NbW2Mo3 (Pm)

This crystal was derived from TaW2Mo3 (Pm; itself made from W by substitution) by replacing Ta by Nb.

Structure relaxed by r2SCAN in the program VASP. Relaxed separately: PBEsol (VASP) and the machine-learned potential PET-OMat-S.

Computing times, on virtual CPUs of a shared Intel Xeon server
Method | k-points | One run
r2SCAN (VASP) | 13×8×5 | not given
r2SCAN (GPAW) | 13×8×5 | 3.5 min on 8 CPUs
PBEsol (VASP) | 13×8×5 | not given
SCAN (VASP) | 13×8×5 | not given
PET-OMat-S | n/a | 1.1 s on 1 CPU
One run is the wall time to compute the 6-atom cell from scratch, at fixed geometry with those k-points, plus any analysis of its bands, orbitals and charges, which differs between methods.

The density of states is a broadened average over interpolated bands, and can be 20% or more from the value at the Fermi level itself.

Property | Method and value
Formation energy (eV/atom) | r2SCAN gives −0.052, PBEsol gives −0.054, PET-OMat-S gives −0.045
Volume per atom (Å³) | r2SCAN gives 16.10, PBEsol gives 15.77, PET-OMat-S gives 16.28
Bulk modulus (GPa) | PET-OMat-S gives 253
Density of states at E_F (states/eV per atom) | r2SCAN gives 0.43, PBEsol gives 0.46

It has no band gap in r2SCAN, and the states at the Fermi level are mainly Mo d and W d.

At 0 K, PET-OMat-S finds no imaginary vibration in a supercell of 48 atoms.

The crystal is monoclinic (Pm). Its primitive cell in POSCAR format:
NbW2Mo3
1.0
2.7556 0 -0.0011
0 4.4944 0
-0.0031 0 7.8005
Mo Nb W
3 1 2
Direct
0.336 0 0.336
0.0006 0.5 0.5003
0.3307 0.5 0.8303
0.0075 0 0.9997
0.6649 0.5 0.171
0.6603 0 0.6626